Hf2ZrNb2N5 (Immm)

Hf2ZrNb2N5 was modelled from Hf2TiNb2N5 (Immm; itself made from HfN by substitution) by replacing Ti by Zr.

How was it computed?
Structure relaxed by PBEsol in the program VASP. Relaxed separately: the machine-learned potential SevenNet-0.

Computing times, on virtual CPUs of a shared server
Method | k-points | One run
PBEsol (VASP) | 10×10×10 | 2.5 min on 6 CPUs
LAK (VASP) | 10×10×10 | 6.3 min on 8 CPUs
SevenNet-0 | n/a | under 1 s on 1 CPU
One run is the wall time to compute the 10-atom cell from scratch, at fixed geometry with those k-points, plus any analysis of its bands, orbitals and charges, which differs between methods.

A machine-learned potential finds that this structure, once disturbed, distorts and gains at least 7 meV per atom. The density of states is a broadened average over interpolated bands, and can be 20% or more from the value at the Fermi level itself.

Where are the atoms?
The crystal is orthorhombic (Immm). Its primitive cell in JSON:
{"lattice_angstrom": [[0.0, -3.1487, 0.0], [0.0, 0.0, 4.4519], [-7.9066, 1.5743, -2.226]], "species": ["N", "N", "N", "N", "N", "Zr", "Nb", "Nb", "Hf", "Hf"], "fractional": [[0.1015, 0.6015, 0.2031], [0.5, 0.0, 0.0], [0.8985, 0.3985, 0.7969], [0.2984, 0.7984, 0.5967], [0.7016, 0.2016, 0.4033], [0.5, 0.5, 0.0], [0.1005, 0.1005, 0.2011], [0.8995, 0.8995, 0.7989], [0.3019, 0.3019, 0.6038], [0.6981, 0.6981, 0.3962]]}

What does the calculation predict?
Property | Method and value
Formation energy (eV/atom) | PBEsol gives −1.677, SevenNet-0 gives −1.462
Volume per atom (Å³) | PBEsol gives 11.08, SevenNet-0 gives 11.65
Density of states at E_F (states/eV per atom) | PBEsol gives 0.44

It has no band gap in PBEsol.

What is known of its stability?
At 0 K, SevenNet-0 finds it unstable, with imaginary vibration at the zone centre (down to 160i cm⁻¹).